Computed properties of Sn3Si4Ge (R3)

This crystal was built from Sn3Ge5 (R3; itself made from Ge by substitution) by replacing 80% of the Ge by Si in an ordered pattern.

Structure relaxed by r2SCAN in the program VASP. Also run on that structure: optB86b-vdW (VASP). Relaxed separately: PBE (GPAW) and the machine-learned potential SevenNet-0.

Computing times, on virtual CPUs of a shared server
Method | k-points | One run
r2SCAN (VASP) | 7×7×7 | not given
r2SCAN (GPAW) | 7×7×7 | 4.2 min on 8 CPUs
PBE (GPAW) | 7×7×7 | 2.8 min on 4 CPUs
optB86b-vdW (VASP) | 7×7×7 | not given
SevenNet-0 | n/a | under 1 s on 1 CPU
One run is the wall time to compute the 8-atom cell from scratch, at fixed geometry with those k-points, plus any analysis of its bands, orbitals and charges, which differs between methods.

The density of states is a broadened average over interpolated bands, and can be 20% or more from the value at the Fermi level itself.

The crystal is trigonal (R3). Its primitive cell in POSCAR format:
Sn3Si4Ge
1.0
0 5.8677 -2.0828
5.0816 -2.9339 -2.0828
-5.0816 -2.9339 -2.0828
Si Ge Sn
4 1 3
Direct
0.6584 0.6584 0.6584
0.0034 0.2405 0.5114
0.2405 0.5114 0.0034
0.5114 0.0034 0.2405
0.2794 0.2794 0.2794
0.9826 0.8172 0.5071
0.8172 0.5071 0.9826
0.5071 0.9826 0.8172

At 0 K, SevenNet-0 finds a vibration that is very soft or unstable. In r2SCAN it is unstable against its elements.

Method | Formation energy (eV/atom) | Volume per atom (Å³) | Bulk modulus (GPa) | Density of states within 0.4 eV of E_F (states/eV per atom)
r2SCAN | 0.318 | 23.29 | n/a | 0.22
PBE | 0.279 | 23.48 | n/a | 0.31
SevenNet-0 | 0.276 | 24.05 | 53 | n/a
optB86b-vdW | n/a | n/a | n/a | 0.26

It has no band gap in r2SCAN, and the states at the Fermi level are mainly Si p and Sn p. The tight-binding model GFN1-xTB has no result, as it failed a test of convergence.